Relaxed structures: InGaSSe

In a sheet of InGaSSe, one In atom in 9 was replaced by Zn or Pb. All runs used one cell of 36 atoms, in which the atoms and the in-plane lattice relaxed.

A sheet of InGaSSe, relaxed in PBEsol (GPAW):
36
Lattice="11.3286 0 0 -5.6643 9.8108 0 0 0 18.0259" pbc="T T F"
Se 1.888 1.09 6.509
Se 5.664 1.09 6.509
Se 9.44 1.09 6.509
Se 0 4.36 6.509
Se 3.776 4.36 6.509
Se 7.552 4.36 6.509
Se -1.888 7.631 6.509
Se 1.888 7.631 6.509
Se 5.664 7.631 6.509
In 0 2.18 7.909
In 3.776 2.18 7.909
In 7.552 2.18 7.909
In -1.888 5.45 7.909
In 1.888 5.45 7.909
In 5.664 5.45 7.909
In -3.776 8.721 7.909
In 0 8.721 7.909
In 3.776 8.721 7.909
Ga 0 2.18 10.512
Ga 3.776 2.18 10.512
Ga 7.552 2.18 10.512
Ga -1.888 5.45 10.512
Ga 1.888 5.45 10.512
Ga 5.664 5.45 10.512
Ga -3.776 8.721 10.512
Ga 0 8.721 10.512
Ga 3.776 8.721 10.512
S 1.888 1.09 11.528
S 5.664 1.09 11.528
S 9.44 1.09 11.528
S 0 4.36 11.528
S 3.776 4.36 11.528
S 7.552 4.36 11.528
S -1.888 7.631 11.528
S 1.888 7.631 11.528
S 5.664 7.631 11.528

Zn substituting for In in a sheet of InGaSSe, 1 in 9, relaxed in PBEsol (GPAW):
36
Lattice="11.191 0 0 -5.5955 9.6917 0 0 0 18.0259" pbc="T T F"
Se 1.782 1.125 6.52
Se 5.595 1.081 6.485
Se 9.409 1.125 6.52
Se 0 4.211 6.52
Se 3.731 4.308 6.477
Se 7.46 4.308 6.477
Se -1.869 7.536 6.485
Se 1.869 7.536 6.485
Se 5.595 7.537 6.477
In 3.696 2.146 7.928
In 7.495 2.146 7.928
Zn 0 2.154 7.864
In -1.841 5.358 7.928
In 1.841 5.358 7.928
In 5.595 5.384 7.933
In -3.741 8.649 7.928
In 0 8.615 7.931
In 3.741 8.649 7.928
Ga 0 2.154 10.285
Ga 3.715 2.14 10.528
Ga 7.476 2.14 10.528
Ga -1.845 5.378 10.528
Ga 1.845 5.378 10.528
Ga 5.595 5.384 10.533
Ga -3.726 8.635 10.528
Ga 0 8.615 10.534
Ga 3.726 8.635 10.528
S 1.841 1.091 11.524
S 9.35 1.091 11.524
S 0 4.279 11.524
S 3.727 4.305 11.546
S 7.464 4.305 11.546
S 5.595 7.542 11.546
S 5.595 1.078 11.55
S -1.866 7.538 11.55
S 1.866 7.538 11.55

Pb substituting for In in a sheet of InGaSSe, 1 in 9, spin-polarized, relaxed in PBEsol (GPAW):
36
Lattice="11.3966 0 0 -5.6983 9.8697 0 0 0 18.0259" pbc="T T F"
Se 1.942 1.072 6.449
Se 9.454 1.072 6.449
Se 0 4.436 6.449
Se 5.698 1.094 6.5
Se 3.793 4.383 6.511
Se 7.603 4.383 6.511
Se -1.897 7.678 6.5
Se 1.898 7.678 6.5
Se 5.698 7.683 6.511
In 3.804 2.187 7.898
In 7.592 2.187 7.898
In -1.897 5.491 7.898
In 1.897 5.491 7.898
In 5.698 5.483 7.893
In -3.791 8.771 7.898
In 0 8.773 7.895
In 3.791 8.771 7.898
Pb 0 2.193 7.96
Ga 3.812 2.184 10.509
Ga 7.585 2.184 10.509
Ga -1.898 5.499 10.509
Ga 1.898 5.499 10.509
Ga 5.698 5.483 10.496
Ga -3.784 8.766 10.509
Ga 0 8.773 10.5
Ga 3.784 8.766 10.509
Ga 0 2.193 10.839
S 5.698 1.096 11.503
S 3.798 4.386 11.493
S 7.599 4.386 11.493
S -1.899 7.677 11.503
S 1.899 7.677 11.503
S 5.698 7.678 11.493
S 2.01 1.033 11.578
S 9.387 1.033 11.578
S 0 4.514 11.578
